Relaxed structures: Nb2WRuO8

Films of Nb2WRuO8 with (010) faces were cut to different thicknesses. Each has the bulk's composition, and bare surfaces. Indices refer to the conventional cell of the ordered crystal (Cmmm). The in-plane lattice was held at the bulk's, and all atoms relaxed.

Nb2WRuO8 (Cmmm), relaxed in PBEsol:
{"group": "Cmmm", "cell": {"a": 6.899, "b": 6.901, "c": 5.639}, "sites": [["Nb", "4k", 0, 0, 0.2414], ["O", "4i", 0, 0.2113, 0], ["O", "4j", 0, 0.2194, 0.5], ["O", "8o", 0.2081, 0.5, 0.2621], ["Ru", "2b", 0, 0.5, 0], ["W", "2c", 0, 0.5, 0.5]]}

Nb2WRuO8 (Cmmm), relaxed in r2SCAN+rVV10:
{"group": "Cmmm", "cell": {"a": 6.855, "b": 6.893, "c": 5.724}, "sites": [["Nb", "4k", 0, 0, 0.2354], ["O", "4i", 0, 0.2116, 0], ["O", "4j", 0, 0.2192, 0.5], ["O", "8o", 0.2071, 0.5, 0.2651], ["Ru", "2b", 0, 0.5, 0], ["W", "2c", 0, 0.5, 0.5]]}

The (010) surface of Nb2WRuO8 (Cmmm), 3.4 Å film, relaxed in r2SCAN:
12
Lattice="5.7409 0 0 0 6.8655 0 0 0 16.0114" pbc="T T F"
O 0 3.433 6.719
O 2.87 3.433 6.715
Ru 0 0 8.006
W 2.87 0 8.006
O 1.518 1.338 8.006
O 4.223 1.338 8.006
Nb 1.436 3.433 8.006
Nb 4.305 3.433 8.006
O 1.518 5.527 8.006
O 4.223 5.527 8.006
O 0 3.433 9.293
O 2.87 3.433 9.296

The (010) surface of Nb2WRuO8 (Cmmm), 3.4 Å film, relaxed in PBEsol:
12
Lattice="5.6403 0 0 0 6.8987 0 0 0 16.0114" pbc="T T F"
O 0 3.449 6.702
O 2.82 3.449 6.699
Ru 0 0 8.006
W 2.82 0 8.006
O 1.482 1.362 8.006
O 4.159 1.362 8.006
Nb 1.411 3.449 8.006
Nb 4.23 3.449 8.006
O 1.482 5.537 8.006
O 4.159 5.537 8.006
O 0 3.449 9.31
O 2.82 3.449 9.312

The (010) surface of Nb2WRuO8 (Cmmm), 3.4 Å film, relaxed in r2SCAN+rVV10:
12
Lattice="5.7238 0 0 0 6.855 0 0 0 16.0114" pbc="T T F"
O 0 3.428 6.716
O 2.862 3.428 6.713
Ru 0 0 8.006
W 2.862 0 8.006
O 1.512 1.339 8.006
O 4.212 1.339 8.006
Nb 1.432 3.428 8.006
Nb 4.292 3.428 8.006
O 1.512 5.516 8.006
O 4.212 5.516 8.006
O 0 3.428 9.295
O 2.862 3.428 9.298

The (010) surface of Nb2WRuO8 (Cmmm), 6.9 Å film, relaxed in r2SCAN:
24
Lattice="5.7409 0 0 0 6.8655 0 0 0 19.4573" pbc="T T F"
O 0 3.433 6.371
O 2.87 3.433 6.492
Nb 1.377 3.433 7.682
Nb 4.363 3.433 7.682
O 1.562 1.375 7.916
O 4.179 1.375 7.916
O 1.562 5.491 7.916
O 4.179 5.491 7.916
Ru 0 0 8.196
W 2.87 0 8.365
O 0 3.433 9.134
O 2.87 3.433 9.3
O 2.87 0 10.158
O 0 0 10.324
W 2.87 3.433 11.092
Ru 0 3.433 11.261
O 1.562 2.058 11.541
O 4.179 2.058 11.541
O 1.562 4.808 11.541
O 4.179 4.808 11.541
Nb 1.377 0 11.776
Nb 4.363 0 11.776
O 2.87 0 12.966
O 0 0 13.087

The (010) surface of Nb2WRuO8 (Cmmm), 6.9 Å film, relaxed in PBEsol:
24
Lattice="5.6403 0 0 0 6.8987 0 0 0 19.4573" pbc="T T F"
O 0 3.449 6.362
O 2.82 3.449 6.455
Nb 1.359 3.449 7.691
Nb 4.281 3.449 7.691
O 1.513 1.383 7.914
O 4.127 1.383 7.914
O 1.513 5.515 7.914
O 4.127 5.515 7.914
Ru 0 0 8.199
W 2.82 0 8.358
O 0 3.449 9.151
O 2.82 3.449 9.299
O 2.82 0 10.158
O 0 0 10.306
W 2.82 3.449 11.1
Ru 0 3.449 11.258
O 1.513 2.066 11.543
O 4.127 2.066 11.543
O 1.513 4.833 11.543
O 4.127 4.833 11.543
Nb 1.359 0 11.766
Nb 4.281 0 11.766
O 2.82 0 13.002
O 0 0 13.096

The (010) surface of Nb2WRuO8 (Cmmm), 6.9 Å film, relaxed in r2SCAN+rVV10:
24
Lattice="5.7238 0 0 0 6.855 0 0 0 19.4573" pbc="T T F"
O 0 3.428 6.369
O 2.862 3.428 6.484
Nb 1.374 3.428 7.683
Nb 4.349 3.428 7.683
O 1.556 1.375 7.923
O 4.168 1.375 7.923
O 1.556 5.48 7.923
O 4.168 5.48 7.923
Ru 0 0 8.203
W 2.862 0 8.372
O 0 3.428 9.137
O 2.862 3.428 9.294
O 2.862 0 10.163
O 0 0 10.32
W 2.862 3.428 11.086
Ru 0 3.428 11.255
O 1.556 2.053 11.534
O 4.168 2.053 11.534
O 1.556 4.802 11.534
O 4.168 4.802 11.534
Nb 1.374 0 11.774
Nb 4.349 0 11.774
O 2.862 0 12.973
O 0 0 13.089

The (010) surface of Nb2WRuO8 (Cmmm), 10.3 Å film, relaxed in r2SCAN:
36
Lattice="5.7409 0 0 0 6.8655 0 0 0 22.9033" pbc="T T F"
O 0 3.433 6.706
O 2.87 3.433 6.712
O 1.543 1.386 7.932
O 4.198 1.386 7.932
Nb 1.428 3.433 7.934
Nb 4.313 3.433 7.934
O 1.543 5.479 7.932
O 4.198 5.479 7.932
Ru 0 0 8.023
W 2.87 0 8.185
O 0 3.433 9.369
O 2.87 3.433 9.452
O 0 0 9.97
O 2.87 0 10.014
Nb 1.316 0 11.452
Nb 4.425 0 11.452
O 1.529 1.997 11.452
O 4.212 1.997 11.452
Ru 0 3.433 11.452
W 2.87 3.433 11.452
O 1.529 4.868 11.452
O 4.212 4.868 11.452
O 0 0 12.933
O 2.87 0 12.89
O 0 3.433 13.534
O 2.87 3.433 13.451
W 2.87 0 14.719
Ru 0 0 14.88
O 1.543 1.386 14.972
O 4.198 1.386 14.972
Nb 1.428 3.433 14.969
Nb 4.313 3.433 14.969
O 1.543 5.479 14.972
O 4.198 5.479 14.972
O 0 3.433 16.197
O 2.87 3.433 16.191

The (010) surface of Nb2WRuO8 (Cmmm), 10.3 Å film, relaxed in PBEsol:
36
Lattice="5.6403 0 0 0 6.8987 0 0 0 22.9033" pbc="T T F"
O 0 3.449 6.66
O 2.82 3.449 6.665
O 1.494 1.397 7.898
O 4.147 1.397 7.898
Nb 1.402 3.449 7.935
Nb 4.238 3.449 7.935
O 1.494 5.502 7.898
O 4.147 5.502 7.898
Ru 0 0 8.027
W 2.82 0 8.167
O 0 3.449 9.399
O 2.82 3.449 9.462
O 0 0 9.981
O 2.82 0 9.979
Nb 1.32 0 11.452
Nb 4.32 0 11.452
O 1.488 1.999 11.452
O 4.152 1.999 11.452
Ru 0 3.449 11.452
W 2.82 3.449 11.452
O 1.488 4.899 11.452
O 4.152 4.899 11.452
O 0 0 12.922
O 2.82 0 12.924
O 2.82 3.449 13.441
O 0 3.449 13.504
W 2.82 0 14.736
Ru 0 0 14.877
O 1.494 1.397 15.006
O 4.147 1.397 15.006
Nb 1.402 3.449 14.968
Nb 4.238 3.449 14.968
O 1.494 5.502 15.006
O 4.147 5.502 15.006
O 0 3.449 16.243
O 2.82 3.449 16.239

The (010) surface of Nb2WRuO8 (Cmmm), 10.3 Å film, relaxed in r2SCAN+rVV10:
36
Lattice="5.7238 0 0 0 6.855 0 0 0 22.9033" pbc="T T F"
O 0 3.428 6.707
O 2.862 3.428 6.713
O 1.536 1.387 7.941
O 4.188 1.387 7.941
Nb 1.424 3.428 7.941
Nb 4.3 3.428 7.941
O 1.536 5.468 7.941
O 4.188 5.468 7.941
Ru 0 0 8.027
W 2.862 0 8.189
O 0 3.428 9.378
O 2.862 3.428 9.458
O 0 0 9.97
O 2.862 0 10.016
Nb 1.314 0 11.452
Nb 4.41 0 11.452
O 1.523 1.993 11.452
O 4.201 1.993 11.452
Ru 0 3.428 11.452
W 2.862 3.428 11.452
O 1.523 4.862 11.452
O 4.201 4.862 11.452
O 0 0 12.934
O 2.862 0 12.887
O 2.862 3.428 13.445
O 0 3.428 13.525
W 2.862 0 14.715
Ru 0 0 14.877
O 1.536 1.387 14.962
O 4.188 1.387 14.962
Nb 1.424 3.428 14.962
Nb 4.3 3.428 14.962
O 1.536 5.468 14.962
O 4.188 5.468 14.962
O 0 3.428 16.196
O 2.862 3.428 16.191
